Triclinic As4O2SeS3 from first principles

This crystal was built from As2OS2 (P1) by replacing 25% of the S by Se in an ordered pattern.

How was it computed?
The geometry is from r2SCAN+D3(BJ) (our DFT code, 500 eV cutoff). Values from the hybrid HSE06+D3(BJ) (our DFT code) and rVV10 (our DFT code) follow a separate relaxation.

Computing times, on virtual CPUs of a shared AMD EPYC server
Method | k-points | One run
r2SCAN+D3(BJ) (our DFT code) | 6×5×3 | 2 min on 1 CPU
rVV10 (our DFT code) | 6×5×3 | 68 s on 1 CPU
r2SCAN+D4 (VASP) | 6×5×3 | not given
rMGGAC (VASP) | 6×5×3 | not given
HISS (our DFT code) | 3×3×2 | 70 s on 1 CPU
HSE06+D3(BJ) (our DFT code) | 4×3×2 | 79 s on 1 CPU
One run is the wall time to compute the 10-atom cell from scratch, at fixed geometry with those k-points, plus any analysis of its bands, orbitals and charges, which differs between methods. Semilocal runs correct the energies, forces and stresses of HSE06+D3(BJ) (our DFT code) for a coarse k-mesh, and a single run's time leaves them out.

The formation energy's elemental references include the S8 molecule. HSE06+D3(BJ) (our DFT code): In tests on layered crystals, this functional made a layer's own lattice about 1% too small, and put the layers about 3% too close. The HSE06+D3(BJ) k-mesh is coarse, which can put its gap about 0.05 eV off.

What does the calculation predict?
Property | r2SCAN+D3(BJ) | HSE06+D3(BJ) | rVV10
Band gap (eV) | 1.20 | 1.57 | 0.86
Formation energy (eV/atom) | −0.514 | −0.483 | −0.535
Volume per atom (Å³) | 21.17 | 19.85 | 21.64
Bulk modulus (GPa) | n/a | 21 | 20

In r2SCAN+D3(BJ) the gap is indirect. The hybrid HISS in our DFT code disagrees on the band gap, giving 2.02 eV. Local-orbital PBEsol+D3(BJ) in the program SIESTA has no result, as its relaxation didn't settle in 14 steps.

What is known of its stability?
At 0 K, r2SCAN+D3(BJ) finds no imaginary vibration at the zone centre.

Where are the atoms?
data_As4O2SeS3
_symmetry_space_group_name_H-M 'P1'
_symmetry_Int_Tables_number 1
_cell_length_a 4.389
_cell_length_b 5.53
_cell_length_c 8.876
_cell_angle_alpha 79.55
_cell_angle_beta 87.51
_cell_angle_gamma 88.51
loop_
_atom_site_label
_atom_site_fract_x
_atom_site_fract_y
_atom_site_fract_z
O1 0.8005 0.5706 0.6857
O2 0.3132 0.6123 0.5438
Se1 0.898 0.3789 0.0635
S1 0.8545 0.0608 0.4627
S2 0.396 0.1255 0.7824
S3 0.3257 0.8614 0.1774
As1 0.0245 0.0043 0.9689
As2 0.9262 0.6422 0.4855
As3 0.4048 0.5471 0.7446
As4 0.2221 0.2045 0.279